Relaxed structures: As2Se3

The amount of Si in a sheet of As2Se3 was varied, by putting it in place of one As atom (6-fold site) in cells of 40, 20 and 10 atoms. In each cell the atoms and the in-plane lattice relaxed.

Si substituting for As (6-fold site) in a sheet of As2Se3, 6.25% Si, spin-polarized, relaxed in r2SCAN (VASP):
40
Lattice="9.6896 7.5082 0 -9.6896 7.5082 0 0 0 18.8447" pbc="T T F"
Se -2.622 3.706 6.413
Se 6.98 7.508 6.431
Se -2.622 11.31 6.413
Se -2.336 7.508 6.578
As -3.765 5.605 7.458
As -3.765 9.412 7.458
As 5.798 5.646 7.553
As 5.798 9.37 7.553
Se 0.594 1.89 7.819
Se 0.449 5.788 7.821
Se 0.449 9.228 7.821
Se 0.594 13.127 7.819
As -0.985 3.723 8.797
Si -1.019 7.508 8.764
As 8.694 7.508 8.821
As -0.985 11.294 8.797
Se 3.514 3.721 9.169
Se -6.215 7.508 9.202
Se 3.542 7.508 9.175
Se 3.514 11.296 9.169
Se -2.664 5.774 9.59
Se -2.664 9.242 9.59
Se 6.919 5.614 9.689
Se 6.919 9.403 9.689
As 1.675 5.65 10.037
As 1.675 9.367 10.037
As 1.723 1.873 10.05
As 1.723 13.143 10.05
Se 0.077 7.508 10.938
Se 0.132 3.787 11.028
Se -9.571 7.508 11.034
Se 0.132 11.23 11.028
As 4.534 3.762 11.34
As 4.561 7.508 11.328
As 4.534 11.255 11.34
As -5.148 7.508 11.367
Se 3.296 5.627 12.412
Se 3.296 9.389 12.412
Se -6.371 5.633 12.454
Se -6.371 9.383 12.454

Si substituting for As (6-fold site) in a sheet of As2Se3, 6.25% Si, spin-polarized, relaxed in PBEsol (VASP):
40
Lattice="9.3853 7.4665 0 -9.3853 7.4665 0 0 0 18.8447" pbc="T T F"
Se -2.645 3.724 6.598
Se 6.717 7.466 6.586
Se -2.645 11.209 6.598
Se -2.417 7.466 6.744
As -3.877 5.589 7.744
As 5.435 5.611 7.733
As -3.877 9.344 7.744
As 5.435 9.322 7.733
Se 0.469 1.875 7.768
Se 0.379 5.744 7.814
Se 0.379 9.189 7.814
Se 0.469 13.058 7.768
As -1.01 3.734 8.784
Si -1.039 7.466 8.823
As 8.361 7.466 8.78
As -1.01 11.199 8.784
Se 3.45 3.723 8.982
Se -5.938 7.466 9.012
Se 3.459 7.466 8.991
Se 3.45 11.21 8.982
Se 6.642 5.586 9.844
Se -2.629 5.705 9.823
Se -2.629 9.228 9.823
Se 6.642 9.347 9.844
As 1.691 1.86 10.034
As 1.68 5.61 10.039
As 1.68 9.323 10.039
As 1.691 13.073 10.034
Se 0.224 3.73 11.049
Se -9.183 7.466 11.043
Se 0.14 7.466 10.992
Se 0.224 11.203 11.049
As 4.593 3.729 11.125
As 4.658 7.466 11.094
As 4.593 11.204 11.125
As -4.811 7.466 11.159
Se 3.35 5.594 12.235
Se 3.35 9.339 12.235
Se -6.092 5.6 12.261
Se -6.092 9.333 12.261

Si substituting for As (6-fold site) in a sheet of As2Se3, 12.5% Si, relaxed in r2SCAN (VASP):
20
Lattice="9.622 0 0 0 7.5612 0 0 0 18.8447" pbc="T T F"
Se 7.095 3.781 6.423
Se 7.248 0 6.589
As 5.879 1.917 7.47
As 5.879 5.644 7.47
Se 0.442 1.731 7.834
Se 0.442 5.83 7.834
Si 8.612 0 8.79
As 8.649 3.781 8.829
Se 3.437 3.781 9.13
Se 3.485 0 9.214
Se 6.969 1.761 9.61
Se 6.969 5.801 9.61
As 1.671 1.863 10.058
As 1.671 5.699 10.058
Se 0.059 0 10.961
Se 0.135 3.781 11.048
As 4.449 3.781 11.312
As 4.502 0 11.377
Se 3.249 1.912 12.414
Se 3.249 5.649 12.414

Si substituting for As (6-fold site) in a sheet of As2Se3, 12.5% Si, relaxed in PBEsol (VASP):
20
Lattice="9.2636 0 0 0 7.5367 0 0 0 18.8447" pbc="T T F"
Se 6.663 3.768 6.576
Se 6.852 0 6.721
As 5.426 1.887 7.685
As 5.426 5.649 7.685
Se 0.379 1.728 7.797
Se 0.379 5.809 7.797
Si 8.233 0 8.798
As 8.269 3.768 8.766
Se 3.434 3.768 9.009
Se 3.447 0 9.058
Se 6.681 1.77 9.761
Se 6.681 5.766 9.761
As 1.654 1.869 10.024
As 1.654 5.668 10.024
Se 0.124 0 10.968
Se 0.219 3.768 11.03
As 4.52 0 11.221
As 4.466 3.768 11.21
Se 3.228 1.883 12.279
Se 3.228 5.654 12.279

Si substituting for As (6-fold site) in a sheet of As2Se3, 25% Si, relaxed in r2SCAN (VASP):
10
Lattice="9.3851 0 0 0 3.7325 0 0 0 18.8447" pbc="T T F"
Se 6.955 0 6.652
As 5.565 1.866 7.643
Se 0.342 1.866 7.822
Si 8.327 0 8.783
Se 3.497 0 9.059
Se 6.818 1.866 9.73
As 1.592 1.866 10.001
Se 0.071 0 10.955
As 4.538 0 11.225
Se 3.306 1.866 12.354

Si substituting for As (6-fold site) in a sheet of As2Se3, 25% Si, relaxed in PBEsol (VASP):
10
Lattice="9.0766 0 0 0 3.715 0 0 0 18.8447" pbc="T T F"
Se 6.679 0 6.702
As 5.242 1.857 7.685
Se 0.333 1.857 7.833
Si 8.031 0 8.78
Se 3.383 0 8.989
Se 6.555 1.857 9.79
As 1.58 1.857 10.045
Se 0.051 0 10.979
As 4.534 0 11.14
Se 3.275 1.857 12.279
